Relaxed structures: Sc3Ni7B2

In Sc3Ni7B2, one Ni atom in 21 (site 3 of 3) was replaced by Co or Ag. All runs used one cell of 36 atoms, in which the atoms and the lattice relaxed.

Sc3Ni7B2 (C2/m), relaxed in PBEsol:
{"group": "C2/m", "cell": {"a": 8.426, "b": 4.862, "c": 7.438, "beta": 112.29}, "sites": [["B", "4i", 0.1663, 0.5, 0.0016], ["Ni", "2d", 0, 0.5, 0.5], ["Ni", "4i", 0.07, 0.5, 0.2098], ["Ni", "8j", 0.18, 0.2507, 0.7914], ["Sc", "2a", 0, 0, 0], ["Sc", "4i", 0.1435, 0, 0.4305]]}

Sc3Ni7B2 (C2/m), relaxed in HSE06:
{"group": "C2/m", "cell": {"a": 8.522, "b": 4.911, "c": 7.43, "beta": 112.73}, "sites": [["B", "4i", 0.1654, 0.5, 0.0008], ["Ni", "2d", 0, 0.5, 0.5], ["Ni", "4i", 0.0694, 0.5, 0.2064], ["Ni", "8j", 0.181, 0.2508, 0.7957], ["Sc", "2a", 0, 0, 0], ["Sc", "4i", 0.1441, 0, 0.433]]}

Co substituting for Ni (site 3 of 3) in Sc3Ni7B2 (C2/m), 1 in 21, relaxed in PBEsol:
36
Lattice="2.4323 -1.4108 -6.8807 0.0018 -8.4326 -0.006 -7.2825 4.2179 0.0081" pbc="T T T"
Sc -4.824 -5.626 -6.873
Sc -0.02 -5.627 -6.878
B -2.427 -4.233 -6.86
Sc -2.42 -1.412 -6.874
B -4.85 -0.002 -6.863
B -0.006 -0.005 -6.868
Ni 1.224 -7.734 -5.456
Co -2.42 -5.641 -5.462
Ni -3.635 -3.514 -5.429
Ni -1.205 -3.515 -5.437
Ni 1.218 -3.519 -5.443
Ni -4.85 -1.415 -5.442
Ni 0.008 -1.417 -5.445
Ni -3.632 0.693 -5.43
Ni -1.211 0.691 -5.427
Sc -4.83 -5.62 -3.929
Sc -0.016 -5.627 -3.934
Sc -2.425 -1.402 -3.917
Ni -2.422 -7.014 -3.441
Ni -4.855 -2.811 -3.439
Ni 0.005 -2.811 -3.441
Sc -2.421 -4.216 -2.967
Sc -4.86 -0.001 -2.962
Sc 0.007 -0.004 -2.964
Ni -1.216 -6.326 -1.433
Ni -4.855 -4.209 -1.438
Ni -0.001 -4.211 -1.437
Ni -6.064 -2.104 -1.442
Ni -3.647 -2.105 -1.437
Ni -1.211 -2.108 -1.438
Ni -2.426 0.005 -1.435
Ni -6.07 2.106 -1.431
Ni -3.644 2.105 -1.438
B -4.848 -5.607 -0.001
B -7.271 -1.406 -0.006
B -2.425 -1.407 -0.009

Co substituting for Ni (site 3 of 3) in Sc3Ni7B2 (C2/m), 1 in 21, relaxed in r2SCAN:
36
Lattice="2.4486 -1.4207 -6.8892 0.0025 -8.4885 -0.0064 -7.3305 4.2464 0.0085" pbc="T T T"
Sc -4.856 -5.663 -6.883
Sc -0.02 -5.664 -6.888
B -2.442 -4.261 -6.864
Sc -2.435 -1.422 -6.882
B -4.882 -0.002 -6.869
B -0.005 -0.006 -6.874
Ni 1.234 -7.785 -5.473
Co -2.435 -5.682 -5.482
Ni -1.21 -3.537 -5.453
Ni 1.226 -3.542 -5.46
Ni -4.881 -1.427 -5.458
Ni 0.008 -1.428 -5.461
Ni -3.66 -3.536 -5.445
Ni -3.655 0.698 -5.447
Ni -1.219 0.696 -5.443
Sc -4.858 -5.658 -3.929
Sc -0.019 -5.666 -3.934
Sc -2.441 -1.408 -3.915
Ni -2.437 -7.058 -3.444
Ni -4.887 -2.83 -3.442
Ni 0.006 -2.83 -3.445
Sc -2.436 -4.241 -2.978
Sc -4.894 -0.002 -2.972
Sc 0.009 -0.006 -2.975
Ni -1.225 -6.369 -1.425
Ni -4.887 -4.234 -1.428
Ni -0.001 -4.237 -1.429
Ni -6.102 -2.118 -1.433
Ni -3.672 -2.118 -1.428
Ni -1.218 -2.123 -1.43
Ni -2.442 0.007 -1.427
Ni -6.111 2.119 -1.423
Ni -3.667 2.118 -1.43
B -4.879 -5.645 -0.002
B -7.319 -1.415 -0.007
B -2.44 -1.416 -0.01

Co substituting for Ni (site 3 of 3) in Sc3Ni7B2 (C2/m), 1 in 21, relaxed in HSE06:
36
Lattice="2.4612 -1.4277 -6.8516 0.0049 -8.5222 -0.0071 -7.3603 4.2653 0.0117" pbc="T T T"
Sc -0.023 -5.688 -6.851
B -2.436 -7.086 -6.841
Sc -4.869 -5.682 -6.845
B -2.449 -4.287 -6.825
Sc -2.436 -1.429 -6.842
B -4.899 -0.002 -6.836
B -0.003 -0.008 -6.841
Ni 1.243 -7.818 -5.461
Co -2.439 -5.708 -5.471
Ni -3.669 -3.551 -5.43
Ni -1.211 -3.552 -5.439
Ni 1.236 -3.561 -5.448
Ni -4.894 -1.432 -5.443
Ni 0.009 -1.435 -5.447
Ni -3.669 0.7 -5.433
Ni -1.218 0.697 -5.428
Sc -4.85 -5.687 -3.9
Sc -0.036 -5.7 -3.907
Sc -2.453 -1.394 -3.882
Ni -2.444 -7.079 -3.419
Ni -4.904 -2.838 -3.42
Ni 0.011 -2.843 -3.426
Sc -2.439 -4.237 -2.976
Sc -4.93 -0.008 -2.965
Sc 0.028 -0.021 -2.974
Ni -1.227 -6.392 -1.4
Ni -0.002 -4.256 -1.403
Ni -4.905 -4.249 -1.401
Ni -6.127 -2.121 -1.405
Ni -3.686 -2.122 -1.399
Ni -1.224 -2.129 -1.405
Ni -2.45 0.007 -1.4
Ni -6.134 2.129 -1.392
Ni -3.685 2.129 -1.4
B -7.348 -1.421 0.003
B -2.446 -1.421 -0.002

Ag substituting for Ni (site 3 of 3) in Sc3Ni7B2 (C2/m), 1 in 21, relaxed in PBEsol:
36
Lattice="2.4492 -1.417 -6.9246 0.0017 -8.4956 -0.0007 -7.3334 4.2492 0.0053" pbc="T T T"
B 0.021 -8.483 -6.92
Sc 0.067 -5.675 -6.914
B 2.424 -4.258 -6.924
Ni 1.233 -7.783 -5.473
Ni -3.674 -3.465 -5.501
Ni -1.205 -3.47 -5.505
Ni 1.231 -3.541 -5.468
Ni -4.919 -1.419 -5.472
Ni 0.044 -1.42 -5.498
Ni -3.662 0.643 -5.505
Ni -1.214 0.645 -5.491
Ag -2.443 -5.649 -5.362
Sc -2.427 -1.442 -3.957
Sc 0.088 -5.628 -3.894
Sc -4.984 2.85 -3.887
Ni -4.887 -2.845 -3.454
Ni 0 -2.824 -3.473
Ni -2.438 1.273 -3.423
Sc -0.035 -8.464 -2.98
Sc -4.828 0.016 -2.983
Sc -2.462 -4.218 -2.913
Ni -3.649 -6.375 -1.472
Ni -1.226 -6.369 -1.463
Ni -0.011 -4.241 -1.461
Ni -6.123 -2.114 -1.462
Ni -3.656 -2.12 -1.455
Ni -1.22 -2.129 -1.463
Ni -6.13 2.119 -1.453
Ni -4.889 -4.24 -1.39
Ni -2.433 -0.001 -1.4
B -4.878 2.711 -0.063
B -0.016 -5.652 -0.028
B -4.894 -2.699 -0.037
B -2.416 -1.433 -0.014
Sc -4.902 0.008 -0.013
Sc -0.05 -0.002 -0.01

Ag substituting for Ni (site 3 of 3) in Sc3Ni7B2 (C2/m), 1 in 21, relaxed in r2SCAN:
36
Lattice="2.4673 -1.4253 -6.9346 0.0023 -8.554 0.0012 -7.3853 4.279 0.0052" pbc="T T T"
B 0.024 -8.546 -6.925
Sc 0.068 -5.716 -6.92
B 2.44 -4.284 -6.931
Ni 1.244 -7.835 -5.489
Ni 1.241 -3.563 -5.483
Ni -3.699 -3.489 -5.52
Ni -1.211 -3.493 -5.528
Ni -4.951 -1.428 -5.494
Ni 0.044 -1.431 -5.512
Ni -3.685 0.651 -5.529
Ni -1.224 0.652 -5.516
Ag -2.459 -5.686 -5.357
Sc -2.441 -1.453 -3.959
Sc 0.096 -5.658 -3.889
Sc -5.027 2.871 -3.884
Ni -4.918 -2.856 -3.461
Ni -0.003 -2.844 -3.475
Ni -2.454 1.277 -3.426
Sc -0.038 -8.516 -2.989
Sc -4.854 0.018 -2.995
Sc -2.481 -4.242 -2.917
Ni -3.671 -6.421 -1.459
Ni -1.236 -6.415 -1.452
Ni -6.165 -2.129 -1.452
Ni -1.228 -2.144 -1.453
Ni -4.923 -4.268 -1.392
Ni -0.013 -4.269 -1.449
Ni -3.681 -2.137 -1.441
Ni -2.449 -0.001 -1.394
Ni -6.177 2.133 -1.444
B -4.914 2.735 -0.073
B -0.015 -5.693 -0.029
B -4.93 -2.721 -0.04
B -2.43 -1.44 -0.013
Sc -4.939 0.009 -0.015
Sc -0.048 -0.002 -0.009

Ag substituting for Ni (site 3 of 3) in Sc3Ni7B2 (C2/m), 1 in 21, relaxed in HSE06:
36
Lattice="2.4871 -1.4376 -6.9093 0.0035 -8.5894 -0.0061 -7.4221 4.2977 0.0167" pbc="T T T"
Sc 0.083 -5.754 -6.878
Ni 1.256 -7.877 -5.494
Ni 1.265 -3.583 -5.474
Ni -3.706 -3.52 -5.52
Ni -1.209 -3.527 -5.534
Ni -4.97 -1.442 -5.49
Ni 0.052 -1.449 -5.511
Ni -3.692 0.643 -5.54
Ni -1.225 0.638 -5.528
Ag -2.463 -5.724 -5.323
Sc 0.144 -5.577 -3.851
Sc -2.401 -1.515 -3.94
Sc -5.125 2.908 -3.846
Ni -0.011 -2.847 -3.456
Ni -4.935 -2.865 -3.446
Ni -2.454 1.243 -3.414
Sc -0.076 -8.464 -3.002
Sc -4.773 0.035 -3.001
Sc -2.529 -4.304 -2.894
Ni -1.243 -6.438 -1.43
Ni -4.946 -4.29 -1.37
Ni -0.022 -4.286 -1.422
Ni -3.698 -2.152 -1.41
Ni -1.241 -2.153 -1.429
Ni -6.2 -2.138 -1.422
Ni -2.461 -0.009 -1.355
Ni -6.21 2.14 -1.411
Ni -3.696 2.139 -1.436
B -4.935 2.745 -0.074
B -2.453 -7.155 -0.005
B -0.012 -5.721 -0.028
B -0.038 -2.866 -0.003
B -4.956 -2.74 -0.046
B -2.439 -1.455 0.002
Sc -4.988 0.012 -0.019
Sc -0.04 -0.015 -0.007
